W3HfO8 (P2/m)

This crystal was derived from Ti3VO8 (P2/m; itself made from TiO2 by substitution) by replacing V by Nb, then replacing Ti by W, then replacing Nb by Hf.

The geometry is from PBE (420 eV cutoff) under symmetry constraints. Values from the machine-learned potential PET-OMAD-S follow a separate relaxation.

Computing times, on virtual CPUs of a shared Intel Xeon (Granite Rapids) server
Method | k-points | One run
PBE | 6×11×3 | 81 s on 1 CPU
r2SCAN | 6×11×3 | 50 s on 1 CPU
PET-OMAD-S | n/a | under 1 s on 1 CPU
One run is the wall time to compute the 12-atom cell from scratch, at fixed geometry with those k-points, plus any analysis of its bands, orbitals and charges, which differs between methods.

The density of states is a broadened average over interpolated bands, and can be 20% or more from the value at the Fermi level itself. The k-mesh alone can make changes of about 3% in the density of states, so its trend here is hardly resolved.

The crystal is monoclinic (P2/m). Its primitive cell in JSON:
{"lattice_angstrom": [[0.0, 0.0122, 4.9697], [2.864, 0.0, 0.0], [0.0, 9.9096, 0.1242]], "species": ["O", "O", "O", "O", "O", "O", "O", "O", "W", "W", "W", "Hf"], "fractional": [[0.694, 0.5, 0.3535], [0.7767, 0.0, 0.1056], [0.2024, 0.0, 0.3914], [0.2769, 0.5, 0.1429], [0.7231, 0.5, 0.8571], [0.7976, 0.0, 0.6086], [0.2233, 0.0, 0.8944], [0.306, 0.5, 0.6465], [0.4978, 0.0, 0.2454], [0.0, 0.5, 0.0], [0.5022, 0.0, 0.7546], [0.0, 0.5, 0.5]]}

Formation energy (eV/atom): PBE gives −2.116
Volume per atom (Å³): PBE gives 11.75, PET-OMAD-S gives 11.39
Bulk modulus (GPa): PBE gives 247, PET-OMAD-S gives 256
Density of states within 0.4 eV of E_F (states/eV per atom): PBE gives 0.41

It has no band gap in PBE, and the states at the Fermi level are mainly W d.

At 0 K, PBE finds no imaginary vibration at the zone centre, though PET-OMAD-S finds it unstable, with imaginary vibration in a supercell of 48 atoms (down to 263i cm⁻¹).